Relaxed structures: LaCoO3

Hydrostatic pressure was applied to LaCoO3. The atoms and the lattice relaxed at each pressure.

LaCoO3 (Imma), spin-polarized, relaxed in PBEsol (VASP):
{"group": "Imma", "cell": {"a": 5.324, "b": 7.536, "c": 5.423}, "sites": [["Co", "4a", 0, 0, 0], ["La", "4e", 0, 0.25, 0.4968], ["O", "4e", 0, 0.25, 0.9374], ["O", "8g", 0.25, 0.0342, 0.25]]}

LaCoO3 (Imma), spin-polarized, relaxed in SOGGA (VASP):
{"group": "Imma", "cell": {"a": 5.309, "b": 7.514, "c": 5.406}, "sites": [["Co", "4a", 0, 0, 0], ["La", "4e", 0, 0.25, 0.4971], ["O", "4e", 0, 0.25, 0.939], ["O", "8g", 0.25, 0.0332, 0.25]]}

LaCoO3 (Imma), at 3 GPa, spin-polarized, relaxed in PBEsol (VASP):
{"group": "Imma", "cell": {"a": 5.299, "b": 7.485, "c": 5.402}, "sites": [["Co", "4a", 0, 0, 0], ["La", "4e", 0, 0.25, 0.4974], ["O", "4e", 0, 0.25, 0.9384], ["O", "8g", 0.25, 0.0332, 0.25]]}

LaCoO3 (Imma), at 3 GPa, spin-polarized, relaxed in SOGGA (VASP):
{"group": "Imma", "cell": {"a": 5.284, "b": 7.466, "c": 5.384}, "sites": [["Co", "4a", 0, 0, 0], ["La", "4e", 0, 0.25, 0.4976], ["O", "4e", 0, 0.25, 0.9402], ["O", "8g", 0.25, 0.0322, 0.25]]}

LaCoO3 (Imma), at 6 GPa, spin-polarized, relaxed in PBEsol (VASP):
{"group": "Imma", "cell": {"a": 5.275, "b": 7.442, "c": 5.381}, "sites": [["Co", "4a", 0, 0, 0], ["La", "4e", 0, 0.25, 0.4979], ["O", "4e", 0, 0.25, 0.9394], ["O", "8g", 0.25, 0.0324, 0.25]]}

LaCoO3 (Imma), at 6 GPa, spin-polarized, relaxed in SOGGA (VASP):
{"group": "Imma", "cell": {"a": 5.262, "b": 7.421, "c": 5.364}, "sites": [["Co", "4a", 0, 0, 0], ["La", "4e", 0, 0.25, 0.4981], ["O", "4e", 0, 0.25, 0.9411], ["O", "8g", 0.25, 0.0314, 0.25]]}
